Relaxed structures: HfZr3CN3

In HfZr3CN3, every Hf atom was replaced by Nb or Ta. Each began in the structure of HfZr3CN3, and the atoms and the lattice relaxed within its symmetry.

HfZr3CN3 (Pmm2), relaxed in AM05 (VASP):
{"group": "Pmm2", "cell": {"a": 3.228, "b": 4.555, "c": 6.467}, "sites": [["C", "1a", 0, 0, 0.995], ["Hf", "1c", 0.5, 0, 0.7529], ["N", "1a", 0, 0, 0.5059], ["N", "1d", 0.5, 0.5, 0.2526], ["N", "1d", 0.5, 0.5, 0.7464], ["Zr", "1b", 0, 0.5, 0.0018], ["Zr", "1b", 0, 0.5, 0.4979], ["Zr", "1c", 0.5, 0, 0.2474]]}

HfZr3CN3 (Pmm2), relaxed in r2SCAN (our DFT code):
{"group": "Pmm2", "cell": {"a": 3.255, "b": 4.592, "c": 6.524}, "sites": [["C", "1a", 0, 0, 0.9946], ["Hf", "1c", 0.5, 0, 0.7545], ["N", "1a", 0, 0, 0.5058], ["N", "1d", 0.5, 0.5, 0.2538], ["N", "1d", 0.5, 0.5, 0.7454], ["Zr", "1b", 0, 0.5, 0.0022], ["Zr", "1b", 0, 0.5, 0.4975], ["Zr", "1c", 0.5, 0, 0.2462]]}

HfZr3CN3 (Pmm2), relaxed in MS1 (VASP):
{"group": "Pmm2", "cell": {"a": 3.252, "b": 4.586, "c": 6.517}, "sites": [["C", "1a", 0, 0, 0.994], ["Hf", "1c", 0.5, 0, 0.7547], ["N", "1a", 0, 0, 0.5066], ["N", "1d", 0.5, 0.5, 0.2537], ["N", "1d", 0.5, 0.5, 0.7455], ["Zr", "1b", 0, 0.5, 0.0019], ["Zr", "1b", 0, 0.5, 0.4978], ["Zr", "1c", 0.5, 0, 0.2457]]}

HfZr3CN3 (Pmm2), relaxed in HSE06 (our DFT code):
{"group": "Pmm2", "cell": {"a": 3.246, "b": 4.58, "c": 6.482}, "sites": [["C", "1a", 0, 0, 0.9959], ["Hf", "1c", 0.5, 0, 0.7544], ["N", "1a", 0, 0, 0.5047], ["N", "1d", 0.5, 0.5, 0.2541], ["N", "1d", 0.5, 0.5, 0.7451], ["Zr", "1b", 0, 0.5, 0.0024], ["Zr", "1b", 0, 0.5, 0.4973], ["Zr", "1c", 0.5, 0, 0.2461]]}

HfZr3CN3 (Pmm2), relaxed in HSE03 (our DFT code):
{"group": "Pmm2", "cell": {"a": 3.248, "b": 4.581, "c": 6.485}, "sites": [["C", "1a", 0, 0, 0.996], ["Hf", "1c", 0.5, 0, 0.7542], ["N", "1a", 0, 0, 0.5046], ["N", "1d", 0.5, 0.5, 0.2539], ["N", "1d", 0.5, 0.5, 0.7453], ["Zr", "1b", 0, 0.5, 0.0021], ["Zr", "1b", 0, 0.5, 0.4976], ["Zr", "1c", 0.5, 0, 0.2463]]}

HfZr3CN3 (Pmm2), relaxed in vdW-DF (SIESTA):
{"group": "Pmm2", "cell": {"a": 3.294, "b": 4.646, "c": 6.602}, "sites": [["C", "1a", 0, 0, 0.9947], ["Hf", "1c", 0.5, 0, 0.7551], ["N", "1a", 0, 0, 0.5061], ["N", "1d", 0.5, 0.5, 0.2533], ["N", "1d", 0.5, 0.5, 0.7456], ["Zr", "1b", 0, 0.5, 0.0024], ["Zr", "1b", 0, 0.5, 0.4972], ["Zr", "1c", 0.5, 0, 0.2455]]}

NbZr3CN3 (Pmm2), relaxed in AM05 (VASP):
{"group": "Pmm2", "cell": {"a": 3.206, "b": 4.538, "c": 6.42}, "sites": [["C", "1a", 0, 0, 0.9966], ["N", "1a", 0, 0, 0.5003], ["N", "1d", 0.5, 0.5, 0.2533], ["N", "1d", 0.5, 0.5, 0.7477], ["Nb", "1c", 0.5, 0, 0.7582], ["Zr", "1b", 0, 0.5, 0.5043], ["Zr", "1b", 0, 0.5, 0.9941], ["Zr", "1c", 0.5, 0, 0.2454]]}

NbZr3CN3 (Pmm2), relaxed in r2SCAN (our DFT code):
{"group": "Pmm2", "cell": {"a": 3.23, "b": 4.572, "c": 6.466}, "sites": [["C", "1a", 0, 0, 0.996], ["N", "1a", 0, 0, 0.5011], ["N", "1d", 0.5, 0.5, 0.2546], ["N", "1d", 0.5, 0.5, 0.7462], ["Nb", "1c", 0.5, 0, 0.7606], ["Zr", "1b", 0, 0.5, 0.5049], ["Zr", "1b", 0, 0.5, 0.993], ["Zr", "1c", 0.5, 0, 0.2435]]}

NbZr3CN3 (Pmm2), relaxed in MS1 (VASP):
{"group": "Pmm2", "cell": {"a": 3.229, "b": 4.568, "c": 6.464}, "sites": [["C", "1a", 0, 0, 0.9965], ["N", "1a", 0, 0, 0.5009], ["N", "1d", 0.5, 0.5, 0.2549], ["N", "1d", 0.5, 0.5, 0.7461], ["Nb", "1c", 0.5, 0, 0.761], ["Zr", "1b", 0, 0.5, 0.5055], ["Zr", "1b", 0, 0.5, 0.9923], ["Zr", "1c", 0.5, 0, 0.2428]]}

NbZr3CN3 (Pmm2), relaxed in HSE06 (our DFT code):
{"group": "Pmm2", "cell": {"a": 3.213, "b": 4.535, "c": 6.44}, "sites": [["C", "1a", 0, 0, 0.9973], ["N", "1a", 0, 0, 0.5004], ["N", "1d", 0.5, 0.5, 0.2546], ["N", "1d", 0.5, 0.5, 0.7467], ["Nb", "1c", 0.5, 0, 0.7593], ["Zr", "1b", 0, 0.5, 0.5061], ["Zr", "1b", 0, 0.5, 0.9923], ["Zr", "1c", 0.5, 0, 0.2433]]}

NbZr3CN3 (Pmm2), relaxed in HSE03 (our DFT code):
{"group": "Pmm2", "cell": {"a": 3.215, "b": 4.538, "c": 6.441}, "sites": [["C", "1a", 0, 0, 0.9969], ["N", "1a", 0, 0, 0.5007], ["N", "1d", 0.5, 0.5, 0.2543], ["N", "1d", 0.5, 0.5, 0.7469], ["Nb", "1c", 0.5, 0, 0.7592], ["Zr", "1b", 0, 0.5, 0.5057], ["Zr", "1b", 0, 0.5, 0.9927], ["Zr", "1c", 0.5, 0, 0.2435]]}

TaZr3CN3 (Pmm2), relaxed in AM05 (VASP):
{"group": "Pmm2", "cell": {"a": 3.198, "b": 4.527, "c": 6.408}, "sites": [["C", "1a", 0, 0, 0.9907], ["N", "1a", 0, 0, 0.5082], ["N", "1d", 0.5, 0.5, 0.2522], ["N", "1d", 0.5, 0.5, 0.7478], ["Ta", "1c", 0.5, 0, 0.7579], ["Zr", "1b", 0, 0.5, 0.501], ["Zr", "1b", 0, 0.5, 0.9971], ["Zr", "1c", 0.5, 0, 0.2451]]}

TaZr3CN3 (Pmm2), relaxed in r2SCAN (our DFT code):
{"group": "Pmm2", "cell": {"a": 3.222, "b": 4.566, "c": 6.456}, "sites": [["C", "1a", 0, 0, 0.9904], ["N", "1a", 0, 0, 0.5083], ["N", "1d", 0.5, 0.5, 0.2535], ["N", "1d", 0.5, 0.5, 0.7465], ["Ta", "1c", 0.5, 0, 0.7605], ["Zr", "1b", 0, 0.5, 0.5014], ["Zr", "1b", 0, 0.5, 0.9962], ["Zr", "1c", 0.5, 0, 0.2432]]}

TaZr3CN3 (Pmm2), relaxed in MS1 (VASP):
{"group": "Pmm2", "cell": {"a": 3.222, "b": 4.562, "c": 6.452}, "sites": [["C", "1a", 0, 0, 0.991], ["N", "1a", 0, 0, 0.5074], ["N", "1d", 0.5, 0.5, 0.2537], ["N", "1d", 0.5, 0.5, 0.7465], ["Ta", "1c", 0.5, 0, 0.7613], ["Zr", "1b", 0, 0.5, 0.5021], ["Zr", "1b", 0, 0.5, 0.9954], ["Zr", "1c", 0.5, 0, 0.2425]]}

TaZr3CN3 (Pmm2), relaxed in HSE06 (our DFT code):
{"group": "Pmm2", "cell": {"a": 3.211, "b": 4.535, "c": 6.428}, "sites": [["C", "1a", 0, 0, 0.992], ["N", "1a", 0, 0, 0.5069], ["N", "1d", 0.5, 0.5, 0.2536], ["N", "1d", 0.5, 0.5, 0.7468], ["Ta", "1c", 0.5, 0, 0.76], ["Zr", "1b", 0, 0.5, 0.5022], ["Zr", "1b", 0, 0.5, 0.9958], ["Zr", "1c", 0.5, 0, 0.2428]]}

TaZr3CN3 (Pmm2), relaxed in HSE03 (our DFT code):
{"group": "Pmm2", "cell": {"a": 3.212, "b": 4.538, "c": 6.43}, "sites": [["C", "1a", 0, 0, 0.9917], ["N", "1a", 0, 0, 0.5071], ["N", "1d", 0.5, 0.5, 0.2533], ["N", "1d", 0.5, 0.5, 0.747], ["Ta", "1c", 0.5, 0, 0.7597], ["Zr", "1b", 0, 0.5, 0.5019], ["Zr", "1b", 0, 0.5, 0.9961], ["Zr", "1c", 0.5, 0, 0.2432]]}

TaZr3CN3 (Pmm2), relaxed in vdW-DF (SIESTA):
{"group": "Pmm2", "cell": {"a": 3.261, "b": 4.622, "c": 6.54}, "sites": [["C", "1a", 0, 0, 0.9903], ["N", "1a", 0, 0, 0.5081], ["N", "1d", 0.5, 0.5, 0.253], ["N", "1d", 0.5, 0.5, 0.747], ["Ta", "1c", 0.5, 0, 0.7616], ["Zr", "1b", 0, 0.5, 0.501], ["Zr", "1b", 0, 0.5, 0.9967], ["Zr", "1c", 0.5, 0, 0.2424]]}

TaZr3CN3 (Pmm2), held on the lattice of HfZr3CN3, relaxed in PBEsol (our DFT code):
{"group": "Pmm2", "cell": {"a": 3.231, "b": 4.561, "c": 6.474}, "sites": [["C", "1a", 0, 0, 0.9902], ["N", "1a", 0, 0, 0.5085], ["N", "1d", 0.5, 0.5, 0.2524], ["N", "1d", 0.5, 0.5, 0.7477], ["Ta", "1c", 0.5, 0, 0.7588], ["Zr", "1b", 0, 0.5, 0.5011], ["Zr", "1b", 0, 0.5, 0.9968], ["Zr", "1c", 0.5, 0, 0.2444]]}

TaZr3CN3 (Pmm2), held on the lattice of HfZr3CN3, relaxed in AM05 (VASP):
{"group": "Pmm2", "cell": {"a": 3.228, "b": 4.555, "c": 6.467}, "sites": [["C", "1a", 0, 0, 0.9903], ["N", "1a", 0, 0, 0.5084], ["N", "1d", 0.5, 0.5, 0.2525], ["N", "1d", 0.5, 0.5, 0.7477], ["Ta", "1c", 0.5, 0, 0.759], ["Zr", "1b", 0, 0.5, 0.5012], ["Zr", "1b", 0, 0.5, 0.9967], ["Zr", "1c", 0.5, 0, 0.2443]]}

TaZr3CN3 (Pmm2), held on the lattice of HfZr3CN3, relaxed in r2SCAN (our DFT code):
{"group": "Pmm2", "cell": {"a": 3.255, "b": 4.592, "c": 6.525}, "sites": [["C", "1a", 0, 0, 0.9901], ["N", "1a", 0, 0, 0.5083], ["N", "1d", 0.5, 0.5, 0.2542], ["N", "1d", 0.5, 0.5, 0.7461], ["Ta", "1c", 0.5, 0, 0.7621], ["Zr", "1b", 0, 0.5, 0.5018], ["Zr", "1b", 0, 0.5, 0.9956], ["Zr", "1c", 0.5, 0, 0.242]]}

TaZr3CN3 (Pmm2), held on the lattice of HfZr3CN3, relaxed in MS1 (VASP):
{"group": "Pmm2", "cell": {"a": 3.252, "b": 4.586, "c": 6.517}, "sites": [["C", "1a", 0, 0, 0.9908], ["N", "1a", 0, 0, 0.5074], ["N", "1d", 0.5, 0.5, 0.2545], ["N", "1d", 0.5, 0.5, 0.746], ["Ta", "1c", 0.5, 0, 0.763], ["Zr", "1b", 0, 0.5, 0.5025], ["Zr", "1b", 0, 0.5, 0.9947], ["Zr", "1c", 0.5, 0, 0.2412]]}

TaZr3CN3 (Pmm2), held on the lattice of HfZr3CN3, relaxed in HSE06 (our DFT code):
{"group": "Pmm2", "cell": {"a": 3.246, "b": 4.579, "c": 6.483}, "sites": [["C", "1a", 0, 0, 0.9917], ["N", "1a", 0, 0, 0.507], ["N", "1d", 0.5, 0.5, 0.254], ["N", "1d", 0.5, 0.5, 0.7464], ["Ta", "1c", 0.5, 0, 0.7612], ["Zr", "1b", 0, 0.5, 0.5025], ["Zr", "1b", 0, 0.5, 0.9953], ["Zr", "1c", 0.5, 0, 0.2417]]}

TaZr3CN3 (Pmm2), held on the lattice of HfZr3CN3, relaxed in HSE03 (our DFT code):
{"group": "Pmm2", "cell": {"a": 3.248, "b": 4.581, "c": 6.486}, "sites": [["C", "1a", 0, 0, 0.9914], ["N", "1a", 0, 0, 0.5072], ["N", "1d", 0.5, 0.5, 0.2538], ["N", "1d", 0.5, 0.5, 0.7467], ["Ta", "1c", 0.5, 0, 0.7609], ["Zr", "1b", 0, 0.5, 0.5022], ["Zr", "1b", 0, 0.5, 0.9956], ["Zr", "1c", 0.5, 0, 0.2421]]}
